Relaxed structures: GeSi2N4

Biaxial strain was applied to GeSi2N4 in the (001) plane. Positive strain is tensile. Indices refer to the conventional cell of the ordered crystal (Cc). On the cubic axes of the simpler crystal in which Si and Ge aren't told apart, (001) is of the type {110}. The atoms and the rest of the lattice relaxed, so that the only stress is the imposed one.

GeSi2N4 (Cc), relaxed in PBEsol (VASP):
{"group": "Cc", "cell": {"a": 6.538, "b": 9.332, "c": 5.686, "beta": 124.99}, "sites": [["Ge", "4a", 0.1869, 0.4338, 0.3734], ["N", "4a", 0.0097, 0.0022, 0.5675], ["N", "4a", 0.0197, 0.4667, 0.9893], ["N", "4a", 0.1878, 0.2404, 0.4409], ["N", "4a", 0.2824, 0.2208, 0.0023], ["Si", "4a", 0.065, 0.1863, 0.6303], ["Si", "4a", 0.2484, 0.1243, 0.2463]]}

GeSi2N4 (Cc), -0.75% biaxial strain in the (001) plane, relaxed in PBEsol (VASP):
{"group": "Cc", "cell": {"a": 6.489, "b": 9.262, "c": 5.689, "beta": 124.65}, "sites": [["Ge", "4a", 0.1863, 0.4343, 0.3711], ["N", "4a", 0.0097, 0.0024, 0.5668], ["N", "4a", 0.0188, 0.467, 0.9889], ["N", "4a", 0.1895, 0.2408, 0.4426], ["N", "4a", 0.2817, 0.221, 0.0023], ["Si", "4a", 0.0659, 0.1868, 0.6318], ["Si", "4a", 0.248, 0.1244, 0.2464]]}

GeSi2N4 (Cc), -1.5% biaxial strain in the (001) plane, relaxed in PBEsol (VASP):
{"group": "Cc", "cell": {"a": 6.44, "b": 9.192, "c": 5.692, "beta": 124.32}, "sites": [["Ge", "4a", 0.1858, 0.4348, 0.3688], ["N", "4a", 0.0098, 0.0026, 0.5661], ["N", "4a", 0.0179, 0.4673, 0.9885], ["N", "4a", 0.1913, 0.2413, 0.4444], ["N", "4a", 0.2809, 0.2212, 0.0024], ["Si", "4a", 0.0669, 0.1873, 0.6333], ["Si", "4a", 0.2474, 0.1245, 0.2465]]}

GeSi2N4 (Cc), -2.25% biaxial strain in the (001) plane, relaxed in PBEsol (VASP):
{"group": "Cc", "cell": {"a": 6.391, "b": 9.122, "c": 5.695, "beta": 123.97}, "sites": [["Ge", "4a", 0.3148, 0.0645, 0.1339], ["N", "4a", 0.2198, 0.2786, 0.4974], ["N", "4a", 0.3069, 0.2582, 0.0538], ["N", "4a", 0.4831, 0.0323, 0.5121], ["N", "4a", 0.4902, 0.4971, 0.9343], ["Si", "4a", 0.2532, 0.3754, 0.2534], ["Si", "4a", 0.432, 0.3121, 0.865]]}

GeSi2N4 (Cc), -2.25% biaxial strain in the (001) plane, other dimensions held, relaxed in PBEsol (VASP):
{"group": "Cc", "cell": {"a": 6.391, "b": 9.122, "c": 5.644, "beta": 124.38}, "sites": [["Ge", "4a", 0.3142, 0.0653, 0.1314], ["N", "4a", 0.2205, 0.2772, 0.4975], ["N", "4a", 0.3055, 0.2588, 0.0524], ["N", "4a", 0.4838, 0.0308, 0.5116], ["N", "4a", 0.4904, 0.4974, 0.9371], ["Si", "4a", 0.2527, 0.3754, 0.2537], ["Si", "4a", 0.4329, 0.3128, 0.8663]]}
